Relaxed structures: PtSiCSn

The amount of As in PtSiCSn was varied, by putting it in place of one Sn atom (3-fold site) in cells of 32 and 16 atoms. In each cell the atoms and the lattice relaxed.

As substituting for Sn (3-fold site) in PtSiCSn (R3m), 12.5% As, relaxed in rev-vdW-DF2 (VASP):
{"group": "R3m", "cell": {"a": 6.526, "c": 41.803}, "sites": [["As", "3a", 0, 0, 0.7607], ["C", "3a", 0, 0, 0.4481], ["C", "3a", 0, 0, 0.9307], ["C", "9b", 0.0177, 0.5088, 0.4469], ["C", "9b", 0.1671, 0.3341, 0.2649], ["Pt", "3a", 0, 0, 0.1901], ["Pt", "3a", 0, 0, 0.6996], ["Pt", "9b", 0.0005, 0.5002, 0.1915], ["Pt", "9b", 0.0061, 0.5031, 0.6952], ["Si", "3a", 0, 0, 0.2505], ["Si", "3a", 0, 0, 0.4908], ["Si", "9b", 0.0014, 0.5007, 0.2504], ["Si", "9b", 0.0062, 0.5031, 0.4906], ["Sn", "3a", 0, 0, 0.9832], ["Sn", "9b", 0.1678, 0.3356, 0.0907], ["Sn", "9b", 0.169, 0.3379, 0.3184]]}

As substituting for Sn (3-fold site) in PtSiCSn (R3m), 25% As, relaxed in rev-vdW-DF2 (VASP):
16
Lattice="-3.2473 0 0 1.6236 -2.8122 0 0 1.8748 27.792" pbc="T T T"
Sn 0 0 0.703
C 0 0 2.929
Si 0 -1.875 3.528
Pt 0 -1.875 6.001
Si -1.624 -0.937 7.362
C -1.624 -0.937 9.245
As 0 0 10.13
Pt 0 0 12.562
Sn -1.624 0.937 14.453
C -1.624 0.937 16.678
Si -1.624 -0.937 17.283
Pt -1.624 -0.937 19.752
Si 0 0 21.194
C 0 0 22.984
Sn -1.624 0.937 23.979
Pt -1.624 0.937 26.605
